Li2Mn3GaO8 (P2/c)

The starting structure is Materials Project mp-1307659.

VASP relaxed the atoms and the lattice in PBE+U, with PBE PAW potentials (Li_sv, O, Mn_pv, Ga_d), a 520 eV cutoff, Gaussian smearing of 0.05 eV, U = 3.9 eV on Mn d and 5×4×3 k-points along the computed cell's own vectors. r2SCAN was run once at that geometry, with no U, from the same starting spins. The spins are collinear and spin–orbit coupling is left out, so no moment has an orbital part. An atom's moment is the part within a sphere round it, so the atoms' moments needn't add up to the cell's. In a test, such moments on V to Ni lay typically 0.2 to 0.4 μB from measured ordered moments. In a test, a search of spin orders like the one below ended with antiparallel spins for three in four known antiferromagnets, and with parallel ones for seven in eight ferromagnets.

Computing times, on virtual CPUs of a shared Intel Xeon server
Method | k-points | Work | Runs | Total CPU time
PBE+U (VASP) | 5×4×3 | 1 cell of 28 atoms, relaxed | 4 | 3.6 h
r2SCAN (VASP) | 5×4×3 | 1 cell of 28 atoms, fixed geometry | 1 | 1.7 h
A total includes any relaxation, mostly from another method's geometry, and further runs for band edges, spin states, other properties or references, whose cells and meshes can differ.

The PBE+U formation energy is against the pure elements, each relaxed by the same method but with no U on Mn. It includes the fitted corrections of Wang et al. (2021) that the Materials Project uses: −0.687 eV for each O and −1.668 eV for each Mn. In a test on known compounds, such values lay typically 0.05 eV per atom from measured enthalpies, and over 0.18 in one case of ten. It doesn't show whether the crystal is stable against other compounds.

Net spin moment of the 28-atom cell: PBE+U gives 20.00 μB, r2SCAN gives 20.00 μB
Formation energy: PBE+U gives −2.123 eV/atom
Volume: PBE+U gives 10.42 Å³ per atom

In PBE+U the state given has parallel spins, and a gap at the computed k-points. Its spins started with sizes of 5 μB on Mn. The crystal was first relaxed from a start with parallel spins, and two other patterns of signs were then tried at that geometry. The first state is the one given. The nearest other had antiparallel spins that don't cancel, with a net moment of 8.00 μB for this cell, and lay 25 meV per atom of Mn above it. An order that wasn't tried may lie lower. The relaxation kept the symmetry of the atoms and their starting spins. Any distortions of under 0.02 Å were then averaged out.

The crystal is monoclinic, P2/c (No. 13), with a = 5.891 Å, b = 5.981 Å, c = 10.153 Å, β = 125.4°. These and the sites are of the conventional cell, and the computed one has 28 atoms.

Element | Site | Position | Spin moment in PBE+U (μB) | Spin moment in r2SCAN (μB)
Li | 4g | 0.6133, 0.2505, 0.1260 | 0.00 | 0.00
O | 4g | 0.2580, 0.2199, 0.5174 | −0.02 | 0.06
O | 4g | 0.2044, 0.2484, 0.9918 | −0.07 | −0.02
O | 4g | 0.2374, 0.0183, 0.7337 | −0.07 | −0.02
O | 4g | 0.2524, 0.5378, 0.2407 | −0.07 | −0.02
Mn | 2a | 0, 0, 0 | 3.18 | 2.98
Mn | 2c | 0, 1/2, 0 | 3.90 | 3.76
Mn | 2f | 1/2, 0.2364, 3/4 | 3.17 | 2.96
Ga | 2e | 0, 0.2474, 3/4 | 0.04 | 0.04